PdInBi (P63mc)

This crystal was built from AuInBi (P63mc) by replacing Au by Pd.

Our DFT code relaxed the cell in r2SCAN, with our DFT code's soft PAW datasets, plane waves to 500 eV, Gaussian smearing of 0.1 eV. A copy was also relaxed with the hybrid HSE06 (our DFT code), PBEsol (our DFT code) and the machine-learned potential PET-OMat-S.

Computing times, on virtual CPUs of a shared AMD EPYC server
Method | k-points | One run
r2SCAN (our DFT code) | 10×10×5 | 53 s on 1 CPU
r2SCAN (VASP) | 10×10×5 | not given
PBEsol (our DFT code) | 10×10×5 | 32 s on 1 CPU
r2SCAN+rVV10 (our DFT code) | 10×10×5 | 37 s on 1 CPU
MS-B86bl (VASP) | 10×10×5 | not given
HSE06 (our DFT code) | 8×8×4 | 53 s on 6 CPUs
PET-OMat-S | n/a | under 1 s on 1 CPU
PBEsol+DMFT (w2dynamics) | 10×10×6 | not given
One run is the wall time to compute the 6-atom cell from scratch, at fixed geometry with those k-points, plus any analysis of its bands, orbitals and charges, which differs between methods. DMFT's k-points and times are for primitive cells, which can have fewer atoms, and one run covers its bands and all the iterations of its loop.

HSE06 tends to make a metal's bands too wide and its moments too large, so a GGA is often nearer to measurement. The density of states is a broadened average over interpolated bands, and can be 20% or more from the value at the Fermi level itself.

{"space_group": "P63mc (No. 186)", "abc_angstrom": [4.504, 4.504, 8.35], "angles": [90, 90, 120], "sites": [["In", "2a", 0, 0, 0.1096], ["Pd", "2b", 0.3333, 0.6667, 0.0121], ["Bi", "2b", 0.3333, 0.6667, 0.3534]]}

At 0 K, r2SCAN finds no imaginary vibration at the zone centre.

Property | r2SCAN | HSE06 | PBEsol | PET-OMat-S
Formation energy (eV/atom) | −0.239 | −0.335 | −0.224 | −0.219
Volume per atom (Å³) | 24.44 | 24.25 | 23.82 | 25.28
Bulk modulus (GPa) | n/a | 67 | 72 | 56
Density of states at E_F (states/eV per atom) | 0.48 | 0.42 | 0.49 | n/a
Shear modulus (GPa) | n/a | 15 | n/a | 17
Debye temperature from elasticity (K) | n/a | 142 | n/a | 152
Highest phonon at Γ (cm⁻¹) | 153 | 150 | 156 | 146

It has no band gap in r2SCAN. It has none in HSE06 either. Dynamical mean-field theory (PBEsol+DMFT in w2dynamics; U = 5.1 eV and J = 0.7 eV on Pd d) describes the paramagnet at 600 K. Such results depend on U and J. The paramagnet is a Fermi liquid. It has a mass enhancement of 1.0 and no large unscreened d moment.